Computed properties of MgPt2 (Fd-3m)

MgPt2 was derived from NaAg2 (Fd-3m) by replacing Ag by Pt, then replacing Na by Mg.

VASP relaxed the cell in PBE, with PBE PAW potentials (Mg, Pt), a 520 eV cutoff, Gaussian smearing of 0.1 eV. A copy was also relaxed with the machine-learned potential PET-OMAD-S and r2SCAN (GPAW).

Computing times, on virtual CPUs of a shared server
Method | k-points | One run
PBE (VASP) | 9×9×9 | not given
r2SCAN (GPAW) | 9×9×9 | 1.7 min on 4 CPUs
PET-OMAD-S | n/a | under 1 s on 1 CPU
One run is the wall time to compute the 6-atom cell from scratch, at fixed geometry with those k-points, plus any analysis of its bands, orbitals and charges, which differs between methods.

A machine-learned potential finds that this structure, once disturbed, distorts and gains at least 34 meV per atom. The density of states is a broadened average over interpolated bands, and can be 20% or more from the value at the Fermi level itself. PBE: This metal's shear constants change too much with the k-mesh or smearing to give.

{"space_group": "Fd-3m (No. 227, origin choice 1)", "abc_angstrom": [7.5, 7.5, 7.5], "angles": [90, 90, 90], "sites": [["Mg", "8a", 0, 0, 0], ["Pt", "16d", 0.125, 0.125, 0.625]]}

Property | PBE | PET-OMAD-S | r2SCAN
Formation energy (eV/atom) | −0.551 | −0.560 | n/a
Volume per atom (Å³) | 17.58 | 16.88 | 17.27
Bulk modulus (GPa) | 157 | 172 | 165
Density of states at E_F (states/eV per atom) | 0.70 | n/a | 0.60
Highest phonon at Γ (cm⁻¹) | 255 | 277 | n/a

It has no band gap in PBE, and the states at the Fermi level are mainly Pt d.

At 0 K, PBE finds it unstable, with imaginary vibration at the zone centre (down to 45i cm⁻¹).